Relaxed structures: CdZn7S8

In CdZn7S8, one S atom in 16 (site 6 of 8) was replaced by P or Se. All runs used one cell of 32 atoms, in which the atoms and the lattice relaxed.

CdZn7S8 (Pm), relaxed in r2SCAN+D4:
{"group": "Pm", "cell": {"a": 6.648, "b": 3.826, "c": 12.601, "beta": 90.03}, "sites": [["Cd", "1a", 0.334, 0, 0.4964], ["S", "1a", 0.3331, 0, 0.2984], ["S", "1a", 0.336, 0, 0.8144], ["S", "1a", 0.6677, 0, 0.0623], ["S", "1a", 0.6831, 0, 0.5671], ["S", "1b", 0.1492, 0.5, 0.5739], ["S", "1b", 0.1648, 0.5, 0.0585], ["S", "1b", 0.831, 0.5, 0.8156], ["S", "1b", 0.8344, 0.5, 0.3131], ["Zn", "1a", 0.335, 0, 0.9999], ["Zn", "1a", 0.6688, 0, 0.7523], ["Zn", "1a", 0.6709, 0, 0.2475], ["Zn", "1b", 0.1622, 0.5, 0.2432], ["Zn", "1b", 0.1642, 0.5, 0.7574], ["Zn", "1b", 0.8314, 0.5, 0.9999], ["Zn", "1b", 0.8339, 0.5, 0.5001]]}

CdZn7S8 (Pm), relaxed in PBE0:
{"group": "Pm", "cell": {"a": 6.709, "b": 3.864, "c": 12.691, "beta": 90.02}, "sites": [["Cd", "1a", 0.3339, 0, 0.4973], ["S", "1a", 0.3331, 0, 0.2995], ["S", "1a", 0.3357, 0, 0.814], ["S", "1a", 0.6676, 0, 0.062], ["S", "1a", 0.6822, 0, 0.5666], ["S", "1b", 0.1502, 0.5, 0.5728], ["S", "1b", 0.1651, 0.5, 0.0587], ["S", "1b", 0.8312, 0.5, 0.8153], ["S", "1b", 0.8343, 0.5, 0.3127], ["Zn", "1a", 0.3348, 0, 0], ["Zn", "1a", 0.6688, 0, 0.7524], ["Zn", "1a", 0.6703, 0, 0.2477], ["Zn", "1b", 0.1629, 0.5, 0.2438], ["Zn", "1b", 0.1643, 0.5, 0.7569], ["Zn", "1b", 0.8316, 0.5, 0.0001], ["Zn", "1b", 0.8339, 0.5, 0.5003]]}

P substituting for S (site 6 of 8) in CdZn7S8 (Pm), 1 in 16, spin-polarized, relaxed in r2SCAN:
32
Lattice="0 -7.6899 0 6.6266 -3.845 -0.0025 -0.0048 3.845 12.722" pbc="T T T"
Zn 4.409 -7.69 0.003
Zn 4.404 -3.845 0.013
S 4.409 -7.69 2.344
S 1.123 -5.76 2.314
S 1.123 -1.93 2.314
S 4.41 -3.845 2.368
Zn 5.548 -9.604 3.082
Zn 5.548 -5.776 3.082
Zn 2.184 -3.845 3.145
Zn 2.188 -7.69 3.166
S 5.648 -5.786 5.423
S 5.648 -1.904 5.423
S 2.093 -3.845 5.503
P 2.046 0 5.466
Cd 4.352 -7.69 6.412
Zn 1.142 -5.774 6.397
Cd 4.422 -3.845 6.392
Zn 1.142 -1.916 6.397
S 1.095 -1.934 8.76
S 1.095 1.934 8.76
S 4.422 -3.845 8.905
S 4.425 0 8.918
Zn 5.54 -5.766 9.634
Zn 2.184 -3.845 9.596
Zn 5.54 -1.924 9.634
Zn 2.176 0 9.574
S 2.192 -3.845 11.933
S 2.195 0 11.917
S 5.514 -5.769 11.968
S 5.514 -1.921 11.968
Zn 1.106 -1.915 12.712
Zn 1.106 1.915 12.712

P substituting for S (site 6 of 8) in CdZn7S8 (Pm), 1 in 16, spin-polarized, relaxed in PBEsol:
32
Lattice="0 -7.6385 0 6.5783 -3.8192 -0.0021 -0.0041 3.8192 12.6407" pbc="T T T"
Zn 4.378 -7.638 0.005
Zn 4.372 -3.819 0.014
S 4.377 -7.638 2.331
S 1.116 -5.722 2.299
S 1.116 -1.917 2.299
S 4.378 -3.819 2.354
Zn 5.507 -9.54 3.065
Zn 2.172 -7.638 3.142
Zn 5.507 -5.737 3.065
Zn 2.168 -3.819 3.127
S 5.607 -5.747 5.391
S 5.607 -1.891 5.391
P 2.028 0 5.43
S 2.077 -3.819 5.469
Cd 4.39 -3.819 6.348
Cd 4.316 -7.638 6.367
Zn 1.135 -5.735 6.365
Zn 1.135 -1.904 6.365
S 1.089 -1.921 8.707
S 1.089 1.921 8.707
S 4.391 -3.819 8.84
S 4.395 0 8.853
Zn 2.171 -3.819 9.536
Zn 2.163 0 9.51
Zn 5.499 -5.727 9.571
Zn 5.499 -1.911 9.571
S 2.181 0 11.839
S 5.473 -5.731 11.89
S 2.177 -3.819 11.858
S 5.473 -1.908 11.89
Zn 1.099 -1.902 12.629
Zn 1.099 1.902 12.629

P substituting for S (site 6 of 8) in CdZn7S8 (Pm), 1 in 16, spin-polarized, relaxed in r2SCAN+D4:
32
Lattice="0 -7.659 0 6.599 -3.8295 -0.0027 -0.0052 3.8295 12.6776" pbc="T T T"
Zn 4.39 -7.659 0.003
Zn 4.385 -3.829 0.014
S 4.39 -7.659 2.335
S 1.119 -5.737 2.305
S 1.119 -1.922 2.305
S 4.391 -3.829 2.359
Zn 5.525 -9.565 3.07
Zn 5.525 -5.753 3.07
Zn 2.175 -3.829 3.135
Zn 2.179 -7.659 3.154
S 5.625 -5.763 5.402
S 5.625 -1.896 5.402
P 2.036 0 5.446
S 2.084 -3.829 5.483
Cd 4.333 -7.659 6.391
Zn 1.138 -5.751 6.377
Cd 4.405 -3.829 6.371
Zn 1.138 -1.908 6.377
S 1.09 -1.926 8.729
S 1.09 1.926 8.729
S 4.404 -3.829 8.874
S 4.406 0 8.887
Zn 2.166 0 9.539
Zn 5.517 -5.743 9.602
Zn 2.175 -3.829 9.563
Zn 5.517 -1.916 9.602
S 5.49 -5.746 11.926
S 2.182 -3.829 11.89
S 5.49 -1.913 11.926
S 2.185 0 11.874
Zn 1.102 -1.908 12.667
Zn 1.102 1.908 12.667

Se substituting for S (site 6 of 8) in CdZn7S8 (Pm), 1 in 16, relaxed in r2SCAN:
32
Lattice="0 -7.7093 0 6.6901 -3.8547 -0.0062 -0.0118 3.8547 12.6903" pbc="T T T"
Zn 4.445 -3.855 0.001
S 4.462 -7.709 2.332
S 1.125 -5.771 2.317
S 1.125 -1.938 2.317
S 4.442 -3.855 2.355
Zn 2.224 -7.709 3.044
Zn 5.594 -9.637 3.074
Zn 5.594 -5.781 3.074
Zn 2.212 -3.855 3.139
S 5.685 -5.776 5.4
S 5.685 -1.934 5.4
S 2.115 -3.855 5.491
Se 2.129 0 5.483
Cd 4.519 -7.709 6.422
Zn 1.078 -5.729 6.376
Cd 4.448 -3.855 6.387
Zn 1.078 -1.98 6.376
S 1.089 -1.937 8.738
S 1.089 1.937 8.738
S 4.448 -3.855 8.899
S 4.454 0 8.92
Zn 2.189 0 9.537
Zn 5.585 -5.779 9.61
Zn 2.194 -3.855 9.566
Zn 5.585 -1.93 9.61
S 5.571 -5.784 11.944
S 2.212 -3.855 11.909
S 5.571 -1.925 11.944
S 2.213 0 11.888
Zn 4.445 -3.855 12.679
Zn 1.112 -1.919 12.677
Zn 1.112 1.919 12.677

Se substituting for S (site 6 of 8) in CdZn7S8 (Pm), 1 in 16, relaxed in PBEsol:
32
Lattice="0 -7.6596 0 6.6453 -3.8298 -0.0054 -0.0103 3.8298 12.6064" pbc="T T T"
Zn 4.416 -3.83 0.001
S 4.433 -7.66 2.318
S 1.118 -5.733 2.303
S 4.412 -3.83 2.34
S 1.118 -1.927 2.303
Zn 2.209 -7.66 3.021
Zn 5.556 -9.576 3.055
Zn 5.556 -5.744 3.055
Zn 2.198 -3.83 3.12
S 5.645 -5.737 5.368
S 5.645 -1.922 5.368
Se 2.112 0 5.446
S 2.104 -3.83 5.455
Zn 1.071 -5.689 6.341
Cd 4.418 -3.83 6.346
Zn 1.071 -1.97 6.341
Cd 4.486 -7.66 6.377
S 1.084 -1.925 8.683
S 1.084 1.925 8.683
S 4.42 -3.83 8.837
S 4.427 0 8.855
Zn 5.55 -5.742 9.544
Zn 2.182 -3.83 9.503
Zn 5.55 -1.917 9.544
Zn 2.177 0 9.471
S 2.199 -3.83 11.831
S 2.2 0 11.808
S 5.534 -5.747 11.865
S 5.534 -1.912 11.865
Zn 4.417 -3.83 12.595
Zn 1.106 -1.906 12.592
Zn 1.106 1.906 12.592

Se substituting for S (site 6 of 8) in CdZn7S8 (Pm), 1 in 16, relaxed in r2SCAN+D4:
32
Lattice="0 -7.678 0 6.6635 -3.839 -0.0063 -0.012 3.839 12.646" pbc="T T T"
Zn 4.427 -3.839 0.001
S 4.444 -7.678 2.323
S 1.121 -5.747 2.309
S 4.423 -3.839 2.346
S 1.121 -1.931 2.309
Zn 2.215 -7.678 3.033
Zn 5.571 -9.598 3.062
Zn 5.571 -5.758 3.062
Zn 2.203 -3.839 3.129
S 5.662 -5.751 5.379
S 5.662 -1.927 5.379
S 2.106 -3.839 5.47
Se 2.122 0 5.463
Cd 4.503 -7.678 6.403
Zn 1.074 -5.706 6.356
Cd 4.43 -3.839 6.367
Zn 1.074 -1.972 6.356
S 1.084 -1.929 8.707
S 1.084 1.929 8.707
S 4.43 -3.839 8.869
S 4.436 0 8.891
Zn 2.184 -3.839 9.533
Zn 2.179 0 9.503
Zn 5.564 -5.756 9.578
Zn 5.564 -1.922 9.578
S 2.203 0 11.845
S 5.548 -5.761 11.903
S 2.203 -3.839 11.866
S 5.548 -1.917 11.903
Zn 4.427 -3.839 12.635
Zn 1.108 -1.911 12.633
Zn 1.108 1.911 12.633

Se substituting for S (site 6 of 8) in CdZn7S8 (Pm), 1 in 16, relaxed in PBE0:
32
Lattice="0 -7.7542 0 6.7258 -3.8771 -0.0052 -0.0099 3.8771 12.7346" pbc="T T T"
Zn 4.471 -3.877 0.001
S 4.487 -7.754 2.345
S 1.13 -5.805 2.329
S 1.13 -1.95 2.329
S 4.468 -3.877 2.368
Zn 5.623 -9.693 3.091
Zn 2.235 -7.754 3.054
Zn 5.623 -5.815 3.091
Zn 2.225 -3.877 3.149
S 5.709 -5.81 5.434
S 5.709 -1.944 5.434
S 2.134 -3.877 5.516
Se 2.141 0 5.506
Cd 4.537 -7.754 6.432
Zn 1.085 -5.762 6.399
Cd 4.475 -3.877 6.401
Zn 1.085 -1.992 6.399
S 1.099 -1.948 8.774
S 1.099 1.948 8.774
S 4.475 -3.877 8.919
S 4.481 0 8.937
Zn 5.614 -5.813 9.638
Zn 2.212 -3.877 9.597
Zn 5.614 -1.941 9.638
Zn 2.207 0 9.568
S 2.228 0 11.932
S 5.601 -5.818 11.985
S 2.227 -3.877 11.953
S 5.601 -1.936 11.985
Zn 4.472 -3.877 12.723
Zn 1.119 -1.93 12.719
Zn 1.119 1.93 12.719

Se substituting for S (site 6 of 8) in CdZn7S8 (Pm), 1 in 16, relaxed in HSE06:
32
Lattice="0 -7.7629 0 6.7331 -3.8814 -0.0052 -0.0098 3.8814 12.7452" pbc="T T T"
Zn 4.476 -3.881 0
S 4.492 -7.763 2.347
S 1.132 -5.811 2.332
S 1.132 -1.952 2.332
S 4.473 -3.881 2.37
Zn 5.629 -9.704 3.094
Zn 2.238 -7.763 3.056
Zn 5.629 -5.821 3.094
Zn 2.227 -3.881 3.152
S 5.715 -5.817 5.439
S 5.715 -1.946 5.439
S 2.137 -3.881 5.521
Se 2.143 0 5.511
Cd 4.542 -7.763 6.437
Zn 1.086 -5.768 6.404
Cd 4.48 -3.881 6.405
Zn 1.086 -1.994 6.404
S 1.1 -1.95 8.782
S 1.1 1.95 8.782
S 4.48 -3.881 8.926
S 4.486 0 8.944
Zn 5.62 -5.82 9.645
Zn 2.214 -3.881 9.605
Zn 5.62 -1.943 9.645
Zn 2.21 0 9.576
S 2.231 0 11.942
S 5.607 -5.824 11.995
S 2.23 -3.881 11.963
S 5.607 -1.938 11.995
Zn 4.477 -3.881 12.734
Zn 1.121 -1.933 12.729
Zn 1.121 1.933 12.729
